MgHf4N5 (Immm)

MgHf4N5 was modelled from MgTi4N5 (Immm) by replacing Ti by Hf.

The geometry is from r2SCAN (our DFT code, 500 eV cutoff) under symmetry constraints. Values from PBEsol (our DFT code) and the machine-learned potential PET-MAD-S 1.6 follow a separate relaxation.

Computing times, on virtual CPUs of a shared AMD EPYC server
Method | k-points | One run
r2SCAN (our DFT code) | 10×10×10 | 2.6 min on 1 CPU
PBEsol (our DFT code) | 10×10×10 | 2 min on 1 CPU
MS-PBEl (VASP) | 10×10×10 | not given
r2SCAN+SOC (our DFT code) | 10×10×10 | 2.3 min on 6 CPUs
HISS (our DFT code) | 10×10×10 | 1.7 min on 16 CPUs
HSE06 (our DFT code) | 10×10×10 | 67 s on 16 CPUs
PET-MAD-S 1.6 | n/a | under 1 s on 1 CPU
One run is the wall time to compute the 10-atom cell from scratch, at fixed geometry with those k-points, plus any analysis of its bands, orbitals and charges, which differs between methods.

The density of states is a broadened average over interpolated bands, and can be 20% or more from the value at the Fermi level itself.

{"space_group": "Immm (No. 71)", "abc_angstrom": [3.186, 4.484, 15.914], "angles": [90, 90, 90], "sites": [["N", "2d", 0, 0.5, 0], ["N", "4j", 0.5, 0, 0.0998], ["N", "4j", 0, 0.5, 0.1984], ["Mg", "2a", 0, 0, 0], ["Hf", "4i", 0, 0, 0.201], ["Hf", "4i", 0, 0, 0.4016]]}

At 0 K, PBEsol finds no imaginary vibration at the zone centre.

Property | r2SCAN | PBEsol | PET-MAD-S 1.6
Formation energy (eV/atom) | −1.816 | −1.767 | −1.841
Volume per atom (Å³) | 11.37 | 11.21 | 11.38
Bulk modulus (GPa) | 255 | 255 | 230
Density of states at E_F (states/eV per atom) | 0.21 | 0.22 | n/a
Shear modulus (GPa) | 182 | 180 | 157
Debye temperature from elasticity (K) | 574 | 570 | 535
Highest phonon at Γ (cm⁻¹) | n/a | 564 | 542

It has no band gap in r2SCAN, and the states at the Fermi level are mainly Hf d. It has none in HISS or HSE06 either.